Relaxed structures: IrInO4

In IrInO4, one O atom in 16 (next to 2 In and 1 Ir) was replaced by N or Cl. All runs used one cell of 24 atoms, in which the atoms and the lattice relaxed.

IrInO4 (P21/c), relaxed in r2SCAN+rVV10:
{"group": "P2_1/c", "cell": {"a": 5.68, "b": 4.688, "c": 5.512, "beta": 108.32}, "sites": [["In", "2a", 0, 0, 0], ["Ir", "2d", 0.5, 0, 0.5], ["O", "4e", 0.1661, 0.1561, 0.3738], ["O", "4e", 0.3742, 0.7041, 0.6685]]}

IrInO4 (P21/c), relaxed in HISS:
{"group": "P2_1/c", "cell": {"a": 5.604, "b": 4.683, "c": 5.518, "beta": 108.92}, "sites": [["In", "2a", 0, 0, 0], ["Ir", "2d", 0.5, 0, 0.5], ["O", "4e", 0.1686, 0.1556, 0.3738], ["O", "4e", 0.3757, 0.7035, 0.6609]]}

IrInO4 (P21/c), relaxed in HSE06:
{"group": "P2_1/c", "cell": {"a": 5.666, "b": 4.696, "c": 5.532, "beta": 108.77}, "sites": [["In", "2a", 0, 0, 0], ["Ir", "2d", 0.5, 0, 0.5], ["O", "4e", 0.1688, 0.1558, 0.3728], ["O", "4e", 0.3756, 0.7061, 0.664]]}

N substituting for O (next to 2 In and 1 Ir) in IrInO4 (P21/c), 1 in 16, relaxed in r2SCAN:
24
Lattice="3.9425 -0.0027 5.2293 -1.756 4.7284 5.2401 -1.7485 -4.7247 5.2393" pbc="T T T"
N 0.353 0.776 2.013
Ir 1.883 0.04 2.602
O 2.073 0.976 4.358
O -0.582 -3.135 4.612
O -0.586 1.632 4.565
In -1.735 -0.007 5.231
In 3.896 -0.011 5.212
O 0.105 -0.996 6.122
O 1.222 1.405 6.964
O -1.45 0.709 7.192
Ir 0.245 -0.008 7.844
In -2.62 2.321 7.876
O 1.953 -0.727 8.491
O -0.776 -1.384 8.746
O -0.809 3.29 8.743
O 0.381 0.97 9.582
Ir -0.674 -2.345 10.473
Ir -0.637 2.343 10.481
O 1.005 -1.606 11.123
O 1.066 3.064 11.131
O -1.694 -0.956 11.338
O -0.482 1.394 12.209
In 1.277 -2.289 13.1
O 0.087 -0.715 13.734

N substituting for O (next to 2 In and 1 Ir) in IrInO4 (P21/c), 1 in 16, relaxed in PBEsol:
24
Lattice="3.9587 -0.0007 5.2289 -1.737 4.7189 5.2217 -1.7354 -4.7182 5.2217" pbc="T T T"
N 0.349 0.765 2.007
Ir 1.9 0.037 2.606
O 2.085 0.974 4.348
O -0.562 -3.118 4.6
O -0.569 1.642 4.569
In -1.718 -0.008 5.211
In 3.908 -0.002 5.225
O 0.126 -0.99 6.113
O 1.238 1.409 6.945
O -1.43 0.691 7.18
Ir 0.269 -0.008 7.825
In -2.594 2.317 7.844
O 1.978 -0.712 8.465
O -0.743 -1.385 8.731
O -0.779 3.287 8.727
O 0.408 0.963 9.55
Ir -0.643 -2.341 10.448
Ir -0.606 2.336 10.451
O 1.033 -1.609 11.091
O 1.097 3.037 11.092
O -1.658 -0.952 11.314
O -0.451 1.389 12.171
In 1.326 -2.294 13.07
O 0.134 -0.709 13.704

N substituting for O (next to 2 In and 1 Ir) in IrInO4 (P21/c), 1 in 16, relaxed in r2SCAN+rVV10:
24
Lattice="3.9344 -0.0032 5.2248 -1.7313 4.7246 5.2192 -1.7228 -4.7205 5.2184" pbc="T T T"
N 0.338 0.765 2.017
Ir 1.874 0.038 2.602
O 2.062 0.961 4.36
O -0.577 -3.123 4.607
O -0.582 1.645 4.558
In -1.706 -0.007 5.208
In 3.882 -0.011 5.211
O 0.13 -0.983 6.096
O 1.229 1.42 6.953
O -1.431 0.695 7.175
Ir 0.27 -0.008 7.82
In -2.584 2.315 7.846
O 1.985 -0.713 8.459
O -0.738 -1.394 8.711
O -0.772 3.271 8.707
O 0.403 0.955 9.559
Ir -0.641 -2.341 10.44
Ir -0.603 2.338 10.447
O 1.043 -1.614 11.081
O 1.105 3.044 11.091
O -1.646 -0.94 11.292
O -0.454 1.404 12.179
In 1.309 -2.283 13.063
O 0.135 -0.701 13.686

N substituting for O (next to 2 In and 1 Ir) in IrInO4 (P21/c), 1 in 16, relaxed in HISS:
24
Lattice="3.8649 -0.0149 5.1801 -1.7728 4.6947 5.2184 -1.7523 -4.6997 5.2298" pbc="T T T"
N 0.374 0.769 2.017
Ir 1.835 0.032 2.57
O 1.984 0.963 4.343
O -0.594 1.609 4.534
O -0.626 -3.127 4.589
In -1.742 -0.012 5.221
O 0.083 -1.022 6.066
O 1.163 1.385 6.958
O -1.427 0.7 7.163
Ir 0.197 -0.019 7.811
In -2.64 2.294 7.853
O 1.827 -0.74 8.45
O -0.818 -1.39 8.664
O -0.863 3.242 8.696
O 0.306 0.978 9.568
Ir -0.721 -2.343 10.426
Ir -0.692 2.319 10.433
In 2.051 4.663 10.354
O 0.919 -1.616 11.063
O 0.997 3.072 11.099
O -1.71 -0.973 11.262
O -0.529 1.37 12.148
In 1.164 -2.283 13.04
O -0.008 -0.719 13.65

N substituting for O (next to 2 In and 1 Ir) in IrInO4 (P21/c), 1 in 16, relaxed in HSE06:
24
Lattice="3.9141 -0.009 5.2069 -1.7669 4.7242 5.2297 -1.7513 -4.7233 5.2341" pbc="T T T"
N 0.375 0.774 2.013
Ir 1.863 0.034 2.586
O 2.024 0.975 4.357
O -0.576 1.623 4.547
O -0.616 -3.128 4.603
In -1.74 -0.009 5.227
In 3.87 -0.022 5.173
O 0.102 -1.016 6.09
O 1.189 1.395 6.97
O -1.427 0.704 7.177
Ir 0.224 -0.015 7.831
In -2.633 2.313 7.865
O 1.885 -0.734 8.475
O -0.789 -1.387 8.699
O -0.827 3.266 8.717
O 0.346 0.982 9.582
Ir -0.694 -2.349 10.451
Ir -0.661 2.338 10.458
O 0.953 -1.612 11.098
O 1.049 3.072 11.119
O -1.693 -0.969 11.295
O -0.505 1.394 12.181
In 1.225 -2.291 13.073
O 0.041 -0.711 13.69

Cl substituting for O (next to 2 In and 1 Ir) in IrInO4 (P21/c), 1 in 16, relaxed in r2SCAN:
24
Lattice="4.0125 -0.0239 5.2698 -1.8487 4.7997 5.3088 -1.7288 -4.7005 5.2602" pbc="T T T"
Cl -0.105 0.558 2.125
Ir 2.005 -0.011 2.695
O 2.087 0.956 4.409
O -0.55 -3.142 4.639
O -0.674 1.805 4.603
In -1.757 0.102 5.237
In -1.653 4.547 5.193
O 0.15 -0.936 6.132
O 1.247 -3.297 7.019
O 1.233 1.472 7.05
O -1.448 0.768 7.24
Ir 0.262 0.053 7.896
O 1.864 -0.809 8.597
O -0.79 -1.334 8.796
O -0.82 3.325 8.859
O 0.346 1.012 9.674
Ir -0.62 -2.322 10.533
Ir -0.696 2.407 10.583
O 1.067 -1.542 11.181
O 1.019 3.09 11.244
O -1.632 -0.896 11.482
In 1.336 -1.985 13.179
In 1.263 2.301 13.238
O 0.236 -0.417 13.771

Cl substituting for O (next to 2 In and 1 Ir) in IrInO4 (P21/c), 1 in 16, relaxed in PBEsol:
24
Lattice="4.0273 -0.0245 5.2662 -1.8293 4.7834 5.2845 -1.7174 -4.6955 5.2437" pbc="T T T"
Cl -0.102 0.523 2.145
Ir 2.01 -0.013 2.69
O 2.105 0.949 4.399
O -0.539 -3.124 4.638
O -0.65 1.803 4.592
In -1.741 0.095 5.217
In -1.648 4.543 5.168
O 0.168 -0.934 6.124
O 1.25 -3.287 7
O 1.256 1.465 7.023
O -1.42 0.752 7.218
Ir 0.284 0.045 7.875
O 1.885 -0.806 8.574
O -0.759 -1.342 8.777
O -0.78 3.305 8.831
O 0.372 0.998 9.639
Ir -0.593 -2.324 10.504
Ir -0.664 2.395 10.548
O 1.098 -1.562 11.144
O 1.047 3.068 11.206
O -1.6 -0.898 11.444
In 1.379 -1.989 13.145
In 1.294 2.276 13.203
O 0.286 -0.392 13.711

Cl substituting for O (next to 2 In and 1 Ir) in IrInO4 (P21/c), 1 in 16, relaxed in r2SCAN+rVV10:
24
Lattice="4.0019 -0.0212 5.2641 -1.828 4.782 5.2933 -1.717 -4.688 5.2466" pbc="T T T"
Cl -0.113 0.542 2.129
Ir 1.999 -0.011 2.689
O 2.09 0.941 4.41
O -0.554 -3.124 4.639
O -0.669 1.804 4.597
In -1.737 0.098 5.224
In -1.647 4.538 5.173
O 0.159 -0.923 6.112
O 1.239 -3.274 7.01
O 1.24 1.477 7.045
O -1.432 0.764 7.225
Ir 0.274 0.051 7.881
O 1.87 -0.812 8.581
O -0.77 -1.342 8.77
O -0.794 3.3 8.829
O 0.357 0.996 9.661
Ir -0.602 -2.316 10.511
Ir -0.677 2.397 10.558
O 1.09 -1.549 11.152
O 1.038 3.073 11.214
O -1.605 -0.885 11.445
In 1.351 -1.982 13.151
In 1.275 2.288 13.212
O 0.272 -0.395 13.724

Cl substituting for O (next to 2 In and 1 Ir) in IrInO4 (P21/c), 1 in 16, relaxed in HISS:
24
Lattice="3.9382 -0.0407 5.2265 -1.8626 4.7435 5.2863 -1.7338 -4.6672 5.2603" pbc="T T T"
Cl -0.139 0.576 2.071
Ir 1.945 -0.021 2.684
O 1.969 0.947 4.367
O -0.536 -3.166 4.638
O -0.695 1.811 4.58
In -1.769 0.131 5.216
In -1.617 4.403 5.187
O 0.157 -0.948 6.069
O 1.212 -3.316 7.015
O 1.174 1.448 7.033
O -1.454 0.714 7.227
Ir 0.251 0.052 7.849
In -2.651 -1.908 7.869
O 1.774 -0.813 8.54
O -0.826 -1.314 8.749
O -0.914 3.286 8.814
O 0.289 1.009 9.657
Ir -0.654 -2.315 10.482
Ir -0.762 2.35 10.546
O 0.989 -1.524 11.118
O 0.919 3.023 11.202
O -1.657 -0.942 11.473
In 1.18 2.225 13.18
O 0.117 -0.496 13.771

Cl substituting for O (next to 2 In and 1 Ir) in IrInO4 (P21/c), 1 in 16, relaxed in HSE06:
24
Lattice="3.9929 -0.0355 5.251 -1.8632 4.7738 5.297 -1.7336 -4.6866 5.262" pbc="T T T"
Cl -0.117 0.566 2.096
Ir 1.979 -0.013 2.703
O 2.02 0.957 4.387
O -0.532 -3.166 4.642
O -0.69 1.825 4.587
In -1.771 0.125 5.219
In -1.613 4.441 5.196
O 0.164 -0.957 6.099
O 1.239 -3.32 7.018
O 1.209 1.454 7.04
O -1.442 0.738 7.227
Ir 0.264 0.052 7.868
O 1.823 -0.808 8.565
O -0.805 -1.316 8.77
O -0.876 3.312 8.849
O 0.315 1.02 9.668
Ir -0.635 -2.32 10.506
Ir -0.73 2.374 10.569
O 1.033 -1.533 11.147
O 0.962 3.055 11.234
O -1.638 -0.932 11.494
In 1.328 -1.959 13.132
In 1.228 2.251 13.216
O 0.176 -0.454 13.786
